Relaxed structures: V6GaIr

In V6GaIr, every Ir atom was replaced by Fe, Rh or Pt. Each began in the structure of V6GaIr, and the atoms and the lattice relaxed within its symmetry.

V6GaIr (Pm-3), relaxed in r2SCAN (VASP):
{"group": "Pm-3", "cell": {"a": 4.756}, "sites": [["Ga", "1a", 0, 0, 0], ["Ir", "1b", 0.5, 0.5, 0.5], ["V", "6f", 0, 0.5, 0.2528]]}

V6GaIr (Pm-3), relaxed in PBEsol (VASP):
{"group": "Pm-3", "cell": {"a": 4.725}, "sites": [["Ga", "1a", 0, 0, 0], ["Ir", "1b", 0.5, 0.5, 0.5], ["V", "6f", 0, 0.5, 0.2533]]}

V6GaFe (Pm-3), relaxed in PBEsol (VASP):
{"group": "Pm-3", "cell": {"a": 4.651}, "sites": [["Fe", "1b", 0.5, 0.5, 0.5], ["Ga", "1a", 0, 0, 0], ["V", "6f", 0, 0.5, 0.2585]]}

V6GaPt (Pm-3), relaxed in PBEsol (VASP):
{"group": "Pm-3", "cell": {"a": 4.74}, "sites": [["Ga", "1a", 0, 0, 0], ["Pt", "1b", 0.5, 0.5, 0.5], ["V", "6f", 0, 0.5, 0.2519]]}
